Computed properties of BiAsSe2Te (R-3m)

This crystal was built from BiSbSe2Te (R-3m; itself made from Sb2Se2Te by substitution) by replacing Sb by As.

Method
VASP relaxed the cell in HSE06+D3, with PBE PAW potentials (As, Se, Te_GW, Bi_d), a 450 eV cutoff, Gaussian smearing of 0.02 eV, 25% exact exchange screened at 0.2 1/Å, and energies, forces and stresses corrected to twice the k-points along each axis by r2SCAN's change. A copy was also relaxed with r2SCAN+D3(BJ) (VASP) and the machine-learned potential PET-OMat-S+D3(BJ).

Computing times, on virtual CPUs of a shared Intel Xeon server
Method | k-points | One run
HSE06+D3 (VASP) | 4×4×4 | 24 min on 16 CPUs
r2SCAN+D3(BJ) (VASP) | 7×7×7 | 4 min on 4 CPUs
mBEEF (VASP) | 7×7×7 | 8 min on 2 CPUs
PET-OMat-S+D3(BJ) | n/a | under 1 s on 1 CPU
One run is the wall time to compute the 10-atom cell from scratch, at fixed geometry with those k-points, plus any analysis of its bands, orbitals and charges, which differs between methods. Semilocal runs correct the energies, forces and stresses of HSE06+D3 (VASP) for a coarse k-mesh, and a single run's time leaves them out.

Spin-orbit coupling is left out of the properties listed below, though the crystal holds Bi and Te. HSE06+D3 (VASP): In tests on layered crystals, this functional mostly had a layer's own lattice within 1%, but put the layers 2 to 3% too far apart. The HSE06+D3 k-mesh is coarse, which can put its gap about 0.05 eV off.

Properties
Band gap (eV): HSE06+D3 gives 1.06, r2SCAN+D3(BJ) gives 0.70
Formation energy (eV/atom): r2SCAN+D3(BJ) gives −0.155, PET-OMat-S+D3(BJ) gives −0.156
Volume per atom (Å³): HSE06+D3 gives 27.35, r2SCAN+D3(BJ) gives 27.41, PET-OMat-S+D3(BJ) gives 27.05
Bulk modulus (GPa): PET-OMat-S+D3(BJ) gives 36

In HSE06+D3 the gap is nearly direct. Rev-vdW-DF2 in the program Quantum ESPRESSO disagrees on the band gap, giving 0.35 eV.

Stability
At 0 K, PET-OMat-S+D3(BJ) finds no imaginary vibration in a supercell of 40 atoms.

Structure
data_BiAsSe2Te
_symmetry_space_group_name_H-M 'R-3m'
_symmetry_Int_Tables_number 166
_cell_length_a 4.02
_cell_length_b 4.02
_cell_length_c 58.632
_cell_angle_alpha 90
_cell_angle_beta 90
_cell_angle_gamma 120
loop_
_atom_site_label
_atom_site_fract_x
_atom_site_fract_y
_atom_site_fract_z
Se1 0 0 0.3579
Se2 0 0 0.1433
As1 0 0 0.4545
Te1 0 0 0.2432
Bi1 0 0 0.0521